Relaxed structures: Mo3Pt

One point defect at a time was put into Mo3Pt: Mo vacancy; Pt-on-Mo antisite; Pt vacancy. The perfect cell has 32 atoms. Its lattice was held, and the atoms relaxed.

Mo3Pt (Pm-3n), relaxed in PBEsol (VASP):
{"group": "Pm-3n", "cell": {"a": 4.958}, "sites": [["Mo", "6d", 0, 0.25, 0.5], ["Pt", "2a", 0, 0, 0]]}

A neutral Mo vacancy in Mo3Pt (Pm-3n), 32-atom cell, relaxed in PBEsol (VASP):
{"group": "I-4m2", "cell": {"a": 9.916, "c": 9.916}, "sites": [["Mo", "2b", 0, 0, 0.5], ["Mo", "2c", 0, 0.5, 0.25], ["Mo", "2d", 0, 0.5, 0.75], ["Mo", "4e", 0, 0, 0.2378], ["Mo", "4f", 0, 0.5, 0.0005], ["Mo", "16j", 0.1236, 0.2492, 0.6263], ["Mo", "16j", 0.1247, 0.2493, 0.1238], ["Pt", "8i", 0, 0.2445, 0.8832], ["Pt", "8i", 0, 0.2509, 0.3728]]}

A neutral Pt-on-Mo antisite in Mo3Pt (Pm-3n), 32-atom cell, relaxed in PBEsol (VASP):
{"group": "I-4m2", "cell": {"a": 9.916, "c": 9.916}, "sites": [["Mo", "2b", 0, 0, 0.5], ["Mo", "2c", 0, 0.5, 0.25], ["Mo", "2d", 0, 0.5, 0.75], ["Mo", "4e", 0, 0, 0.257], ["Mo", "4f", 0, 0.5, 0.5004], ["Mo", "16j", 0.1248, 0.247, 0.1242], ["Mo", "16j", 0.1249, 0.2468, 0.6247], ["Pt", "2a", 0, 0, 0], ["Pt", "8i", 0, 0.2526, 0.877], ["Pt", "8i", 0, 0.2555, 0.3748]]}

A neutral Pt vacancy in Mo3Pt (Pm-3n), 32-atom cell, relaxed in PBEsol (VASP):
{"group": "Im-3", "cell": {"a": 9.916}, "sites": [["Mo", "24g", 0, 0.1223, 0.2438], ["Mo", "24g", 0, 0.3744, 0.2514], ["Pt", "6b", 0, 0, 0.5], ["Pt", "8c", 0.25, 0.25, 0.25]]}
